Crystal record: MnAu14Sn (P4/mmm)

MnAu14Sn was built from MnNi14Sn (P4/mmm) by replacing Ni by Au.

We optimised the atoms and lattice with plane-wave r2SCAN in our DFT code, keeping the symmetry. We then ran the hybrid HSE06 (our DFT code) on the result. For comparison we relaxed it with PBEsol (our DFT code) and the machine-learned potential MACE-MPA-0.

Computing times, on virtual CPUs of a shared AMD EPYC server
Method | k-points | One run
r2SCAN (our DFT code) | 6×6×4 | 2.5 min on 2 CPUs
r2SCAN (VASP) | 6×6×4 | not given
PBEsol (our DFT code) | 6×6×4 | 85 s on 2 CPUs
r2SCAN+rVV10 (our DFT code) | 6×6×4 | 71 s on 2 CPUs
HSE06 (our DFT code) | 6×6×4 | 82 s on 16 CPUs
MACE-MPA-0 | n/a | under 1 s on 1 CPU
PBEsol+DMFT (w2dynamics) | 6×6×4 | not given
One run is the wall time to compute the 16-atom cell from scratch, at fixed geometry with those k-points, plus any analysis of its bands, orbitals and charges, which differs between methods. DMFT's k-points and times are for primitive cells, which can have fewer atoms, and one run covers its bands and all the iterations of its loop.

The formation energy's elemental references include antiferromagnetic fcc Mn. HSE06 tends to make a metal's bands too wide and its moments too large, so a GGA is often nearer to measurement. The density of states is a broadened average over interpolated bands, and can be 20% or more from the value at the Fermi level itself. The spins were started parallel, and another order may lie lower.

The crystal is tetragonal (P4/mmm). Its primitive cell in extended XYZ format, in Å:
16
Lattice="5.961 0 0 0 5.961 0 0 0 7.9995" pbc="T T T"
Mn 0 0 0
Au 0 0 4
Au 2.98 2.98 4
Au 0 2.98 4
Au 2.98 0 4
Au 0 2.98 0
Au 2.98 0 0
Au 1.461 1.461 1.99
Au 4.5 4.5 6.009
Au 4.5 1.461 1.99
Au 1.461 4.5 6.009
Au 4.5 4.5 1.99
Au 1.461 1.461 6.009
Au 1.461 4.5 1.99
Au 4.5 1.461 6.009
Sn 2.98 2.98 0

Property | r2SCAN | HSE06 | PBEsol | MACE-MPA-0
Formation energy (eV/atom) | −0.043 | n/a | −0.007 | −0.021
Spin moment per atom (μB) | 0.29 | 0.29 | 0.28 | n/a
Volume per atom (Å³) | 17.77 | n/a | 17.20 | 18.33
Bulk modulus (GPa) | n/a | n/a | n/a | 120
Density of states within 0.4 eV of E_F (states/eV per atom) | 0.33 | 0.28 | 0.39 | n/a
Highest phonon at Γ (cm⁻¹) | n/a | n/a | 164 | 140

It has no band gap in r2SCAN, and the states at the Fermi level are mainly Au s and Au d. It has none in HSE06 either. Dynamical mean-field theory (PBEsol+DMFT in w2dynamics; U = 6 eV and J = 0.76 eV on Mn d) describes the paramagnet at 600 K. Such results depend on U and J. The paramagnet is a metal whose carriers scatter strongly off the large moments of Mn, so no mass enhancement is given. It has unscreened d moments of up to 3.9 μB.

At 0 K, PBEsol finds no imaginary vibration at the zone centre.